Orthorhombic MgIn2Hf3Ir6 from first principles

MgIn2Hf3Ir6 was derived from MgHfIr2 (Fm-3m) by replacing 66.7% of the Mg by In in an ordered pattern.

Method
Structure relaxed by r2SCAN in a DFT program. Relaxed separately: PBEsol and the machine-learned potential PET-OMat-S.

Computing times, on virtual CPUs of a shared AMD EPYC server
Method | k-points | One run
r2SCAN | 11×11×11 | 2.9 min on 4 CPUs
PBEsol | 11×11×11 | 2.5 min on 2 CPUs
r2SCAN+SOC | 11×11×11 | 2.2 min on 16 CPUs
PET-OMat-S | n/a | under 1 s on 1 CPU
One run is the wall time to compute the 12-atom cell from scratch, at fixed geometry with those k-points, plus any analysis of its bands, orbitals and charges, which differs between methods.

The density of states is a broadened average over interpolated bands, and can be 20% or more from the value at the Fermi level itself. The k-mesh alone changes the proportions of a cell here by 19.3%, so axial ratios and single lattice constants are uncertain by about that much.

Properties
Property | r2SCAN | PBEsol | PET-OMat-S
Formation energy (eV/atom) | −0.794 | −0.677 | −0.708
Volume per atom (Å³) | 16.60 | 16.37 | 16.89
Bulk modulus (GPa) | n/a | 215 | 191
Density of states within 0.4 eV of E_F (states/eV per atom) | 0.23 | 0.25 | n/a
Shear modulus (GPa) | n/a | 99 | 89
Debye temperature from elasticity (K) | n/a | 322 | 307

It has no band gap in r2SCAN.

Stability
At 0 K, r2SCAN finds no imaginary vibration at the zone centre. Its r2SCAN energy of mixing from MgHfIr2 and InHfIr2 in the Fm-3m structure is +12 meV/atom.

Structure
The crystal is orthorhombic, Immm (No. 71), with a = 4.359 Å, b = 6.994 Å, c = 13.072 Å. Its sites are In 4i (0, 0, 0.1657); Mg 2c (0, 0, 1/2); Hf 2b (1/2, 0, 0), 4j (0, 1/2, 0.1668); Ir 8l (0, 0.246, 0.3352), 4g (0, 0.257, 0).